Pd4Ag2Au (C2)

Pd4Ag2Au was built from Pd4Au3 (Immm) by replacing 66.7% of the Au by Ag in an ordered pattern.

VASP relaxed the cell in r2SCAN, with PBE PAW potentials (Pd, Ag, Au), a 450 eV cutoff, Gaussian smearing of 0.1 eV. A copy was also relaxed with PBEsol (VASP) and the machine-learned potential PET-OMAD-S.

Computing times, on virtual CPUs of a shared Intel Xeon server
Method | k-points | One run
r2SCAN (VASP) | 6×6×6 | not given
r2SCAN (GPAW) | 6×6×6 | 24 min on 8 CPUs
PBEsol (VASP) | 6×6×6 | not given
v2-sregTM (VASP) | 6×6×6 | not given
PET-OMAD-S | n/a | under 1 s on 1 CPU
One run is the wall time to compute the 14-atom cell from scratch, at fixed geometry with those k-points, plus any analysis of its bands, orbitals and charges, which differs between methods.

The density of states is a broadened average over interpolated bands, and can be 20% or more from the value at the Fermi level itself.

The crystal is monoclinic (C2). Its primitive cell in POSCAR format:
Pd4Ag2Au
1.0
2.8029 4.0196 0
-2.804 4.0203 0
-1.4015 -2.0098 9.9062
Pd Ag Au
8 4 2
Direct
0.7854 0.5 0.5708
0.285 0 0.5699
0.7151 0 0.4303
0.2152 0.5 0.4305
0.9283 0.5 0.8566
0.4281 0 0.8562
0.5715 0 0.143
0.0715 0.5 0.143
0.0001 0 0.0001
0.6436 0.5 0.2873
0.8561 0 0.7121
0.3562 0.5 0.7124
0.4993 0.5 0.9987
0.1446 0 0.2892

Property | Method and value
Formation energy (eV/atom) | r2SCAN gives −0.073, PBEsol gives −0.047, PET-OMAD-S gives −0.038
Volume per atom (Å³) | r2SCAN gives 15.95, PBEsol gives 15.42, PET-OMAD-S gives 15.42
Bulk modulus (GPa) | PET-OMAD-S gives 160
Density of states within 0.4 eV of E_F (states/eV per atom) | r2SCAN gives 0.89, PBEsol gives 0.99

It has no band gap in r2SCAN, and the states at the Fermi level are mainly Pd d.

At 0 K, PET-OMAD-S finds no imaginary vibration in a supercell of 56 atoms. Its r2SCAN energy of mixing from Pd4Au3 and Pd4Ag3 in the Immm structure is −8 meV/atom.